Relaxed structures: BeMgZn2S4

Biaxial strain was applied to BeMgZn2S4 in the (100) plane. Positive strain is tensile. The atoms and the rest of the lattice relaxed, so that the only stress is the imposed one.

BeMgZn2S4 (P-42m), relaxed in AM05 (Quantum ESPRESSO):
{"group": "P-42m", "cell": {"a": 5.346, "c": 5.232}, "sites": [["Be", "1a", 0, 0, 0], ["Mg", "1d", 0.5, 0.5, 0], ["S", "4n", 0.2288, 0.2288, 0.7586], ["Zn", "2f", 0, 0.5, 0.5]]}

BeMgZn2S4 (P-42m), relaxed in MS1 (VASP):
{"group": "P-42m", "cell": {"a": 5.377, "c": 5.273}, "sites": [["Be", "1a", 0, 0, 0], ["Mg", "1d", 0.5, 0.5, 0], ["S", "4n", 0.2295, 0.2295, 0.7609], ["Zn", "2f", 0, 0.5, 0.5]]}

BeMgZn2S4 (P-42m), -0.5% biaxial strain in the (100) plane, relaxed in r2SCAN (our DFT code):
{"group": "P222", "cell": {"a": 5.235, "b": 5.334, "c": 5.39}, "sites": [["Be", "1a", 0, 0, 0], ["Mg", "1g", 0, 0.5, 0.5], ["S", "4u", 0.2405, 0.2297, 0.2297], ["Zn", "1e", 0.5, 0.5, 0], ["Zn", "1f", 0.5, 0, 0.5]]}

BeMgZn2S4 (P-42m), -0.5% biaxial strain in the (100) plane, relaxed in PBEsol (our DFT code):
{"group": "P222", "cell": {"a": 5.193, "b": 5.312, "c": 5.369}, "sites": [["Be", "1a", 0, 0, 0], ["Mg", "1g", 0, 0.5, 0.5], ["S", "4u", 0.2409, 0.2285, 0.2286], ["Zn", "1e", 0.5, 0.5, 0], ["Zn", "1f", 0.5, 0, 0.5]]}

BeMgZn2S4 (P-42m), -0.5% biaxial strain in the (100) plane, relaxed in AM05 (Quantum ESPRESSO):
{"group": "P222", "cell": {"a": 5.206, "b": 5.319, "c": 5.375}, "sites": [["Be", "1a", 0, 0, 0], ["Mg", "1g", 0, 0.5, 0.5], ["S", "4u", 0.2412, 0.2288, 0.2288], ["Zn", "1e", 0.5, 0.5, 0], ["Zn", "1f", 0.5, 0, 0.5]]}

BeMgZn2S4 (P-42m), -0.5% biaxial strain in the (100) plane, relaxed in MS1 (VASP):
{"group": "P222", "cell": {"a": 5.247, "b": 5.351, "c": 5.406}, "sites": [["Be", "1a", 0, 0, 0], ["Mg", "1g", 0, 0.5, 0.5], ["S", "4u", 0.239, 0.2294, 0.2295], ["Zn", "1e", 0.5, 0.5, 0], ["Zn", "1f", 0.5, 0, 0.5]]}

BeMgZn2S4 (P-42m), -1% biaxial strain in the (100) plane, relaxed in r2SCAN (our DFT code):
{"group": "P222", "cell": {"a": 5.208, "b": 5.307, "c": 5.42}, "sites": [["Be", "1a", 0, 0, 0], ["Mg", "1g", 0, 0.5, 0.5], ["S", "4u", 0.2404, 0.2296, 0.2297], ["Zn", "1e", 0.5, 0.5, 0], ["Zn", "1f", 0.5, 0, 0.5]]}

BeMgZn2S4 (P-42m), -1% biaxial strain in the (100) plane, relaxed in PBEsol (our DFT code):
{"group": "P222", "cell": {"a": 5.167, "b": 5.285, "c": 5.399}, "sites": [["Be", "1a", 0, 0, 0], ["Mg", "1g", 0, 0.5, 0.5], ["S", "4u", 0.2407, 0.2285, 0.2286], ["Zn", "1e", 0.5, 0.5, 0], ["Zn", "1f", 0.5, 0, 0.5]]}

BeMgZn2S4 (P-42m), -1% biaxial strain in the (100) plane, relaxed in AM05 (Quantum ESPRESSO):
{"group": "P222", "cell": {"a": 5.18, "b": 5.292, "c": 5.404}, "sites": [["Be", "1a", 0, 0, 0], ["Mg", "1g", 0, 0.5, 0.5], ["S", "4u", 0.2411, 0.2287, 0.2288], ["Zn", "1e", 0.5, 0.5, 0], ["Zn", "1f", 0.5, 0, 0.5]]}

BeMgZn2S4 (P-42m), -1% biaxial strain in the (100) plane, relaxed in MS1 (VASP):
{"group": "P222", "cell": {"a": 5.221, "b": 5.324, "c": 5.434}, "sites": [["Be", "1a", 0, 0, 0], ["Mg", "1g", 0, 0.5, 0.5], ["S", "4u", 0.2389, 0.2294, 0.2294], ["Zn", "1e", 0.5, 0.5, 0], ["Zn", "1f", 0.5, 0, 0.5]]}

BeMgZn2S4 (P-42m), -1.5% biaxial strain in the (100) plane, relaxed in r2SCAN (our DFT code):
{"group": "P222", "cell": {"a": 5.182, "b": 5.281, "c": 5.449}, "sites": [["Be", "1a", 0, 0, 0], ["Mg", "1g", 0, 0.5, 0.5], ["S", "4u", 0.2402, 0.2296, 0.2297], ["Zn", "1e", 0.5, 0.5, 0], ["Zn", "1f", 0.5, 0, 0.5]]}

BeMgZn2S4 (P-42m), -1.5% biaxial strain in the (100) plane, relaxed in PBEsol (our DFT code):
{"group": "P222", "cell": {"a": 5.141, "b": 5.259, "c": 5.429}, "sites": [["Be", "1a", 0, 0, 0], ["Mg", "1g", 0, 0.5, 0.5], ["S", "4u", 0.2406, 0.2285, 0.2286], ["Zn", "1e", 0.5, 0.5, 0], ["Zn", "1f", 0.5, 0, 0.5]]}

BeMgZn2S4 (P-42m), -1.5% biaxial strain in the (100) plane, relaxed in AM05 (Quantum ESPRESSO):
{"group": "P222", "cell": {"a": 5.154, "b": 5.265, "c": 5.433}, "sites": [["Be", "1a", 0, 0, 0], ["Mg", "1g", 0, 0.5, 0.5], ["S", "4u", 0.241, 0.2287, 0.2288], ["Zn", "1e", 0.5, 0.5, 0], ["Zn", "1f", 0.5, 0, 0.5]]}

BeMgZn2S4 (P-42m), -1.5% biaxial strain in the (100) plane, relaxed in MS1 (VASP):
{"group": "P222", "cell": {"a": 5.194, "b": 5.297, "c": 5.461}, "sites": [["Be", "1a", 0, 0, 0], ["Mg", "1g", 0, 0.5, 0.5], ["S", "4u", 0.2388, 0.2294, 0.2294], ["Zn", "1e", 0.5, 0.5, 0], ["Zn", "1f", 0.5, 0, 0.5]]}

BeMgZn2S4 (P-42m), -1.5% biaxial strain in the (100) plane, other dimensions held, relaxed in r2SCAN (our DFT code):
{"group": "P222", "cell": {"a": 5.182, "b": 5.281, "c": 5.361}, "sites": [["Be", "1a", 0, 0, 0], ["Mg", "1g", 0, 0.5, 0.5], ["S", "4u", 0.2402, 0.2295, 0.2295], ["Zn", "1e", 0.5, 0.5, 0], ["Zn", "1f", 0.5, 0, 0.5]]}

BeMgZn2S4 (P-42m), -1.5% biaxial strain in the (100) plane, other dimensions held, relaxed in PBEsol (our DFT code):
{"group": "P222", "cell": {"a": 5.141, "b": 5.259, "c": 5.339}, "sites": [["Be", "1a", 0, 0, 0], ["Mg", "1g", 0, 0.5, 0.5], ["S", "4u", 0.2405, 0.2284, 0.2284], ["Zn", "1e", 0.5, 0.5, 0], ["Zn", "1f", 0.5, 0, 0.5]]}

BeMgZn2S4 (P-42m), -1.5% biaxial strain in the (100) plane, other dimensions held, relaxed in AM05 (Quantum ESPRESSO):
{"group": "P222", "cell": {"a": 5.154, "b": 5.265, "c": 5.346}, "sites": [["Be", "1a", 0, 0, 0], ["Mg", "1g", 0, 0.5, 0.5], ["S", "4u", 0.2409, 0.2286, 0.2287], ["Zn", "1e", 0.5, 0.5, 0], ["Zn", "1f", 0.5, 0, 0.5]]}

BeMgZn2S4 (P-42m), -1.5% biaxial strain in the (100) plane, other dimensions held, relaxed in MS1 (VASP):
{"group": "P222", "cell": {"a": 5.194, "b": 5.297, "c": 5.378}, "sites": [["Be", "1a", 0, 0, 0], ["Mg", "1g", 0, 0.5, 0.5], ["S", "4u", 0.2388, 0.2293, 0.2293], ["Zn", "1e", 0.5, 0.5, 0], ["Zn", "1f", 0.5, 0, 0.5]]}
